Tetragonal Nb5Ni4As4 from first principles

The starting structure is that of Nb5Pd4As4 (I4/m), with Pd replaced by Ni.

VASP relaxed the atoms and the lattice in PBE, with PBE PAW potentials (Ni_pv, As, Nb_pv), a 520 eV cutoff, Gaussian smearing of 0.1 eV and 7×7×7 k-points along the computed cell's own vectors. The spins are collinear and spin–orbit coupling is left out, so no moment has an orbital part. An atom's moment is the part within a sphere round it, so the atoms' moments needn't add up to the cell's.

Computing times, on virtual CPUs of a shared Intel Xeon server
Method | k-points | Work | Runs | Total CPU time
PBE (VASP) | 7×7×7 | 1 cell of 13 atoms, relaxed | 7 | 9.7 h
A total includes any relaxation, mostly from another method's geometry, and further runs for band edges, spin states, other properties or references, whose cells and meshes can differ.

The PBE formation energy is against the pure elements, each relaxed by the same method, and has no fitted corrections. In a test on known compounds, such values lay typically 0.05 eV per atom from measured enthalpies, and over 0.18 in one case of ten. It doesn't show whether the crystal is stable against other compounds.

The crystal is tetragonal, I4/m (No. 87), with a = 10.228 Å, c = 3.678 Å. These and the sites are of the conventional cell, and the computed one has 13 atoms.

Element | Site | Position | Spin moment in PBE (μB)
Ni | 8h | 0.1068, 0.4176, 0 | 0.00
As | 8h | 0.2583, 0.0585, 0 | 0.00
Nb | 8h | 0.3718, 0.3058, 0 | 0.00
Nb | 2a | 0, 0, 0 | 0.00

Net spin moment of the 13-atom cell: PBE gives 0.00 μB
Formation energy: PBE gives −0.529 eV/atom
Volume: PBE gives 14.80 Å³ per atom

In PBE the state given has no atom with a moment of 0.1 μB or more, and no gap or one of under 0.1 eV. Its spins started with sizes of 1.5 μB on Ni. The crystal was first relaxed from a start with parallel spins, and two other patterns of signs were then tried at that geometry. Both ended with much the same moments as the first. An order that wasn't tried may lie lower. The relaxation kept the symmetry of the atoms and their starting spins. Any distortions of under 0.02 Å were then averaged out.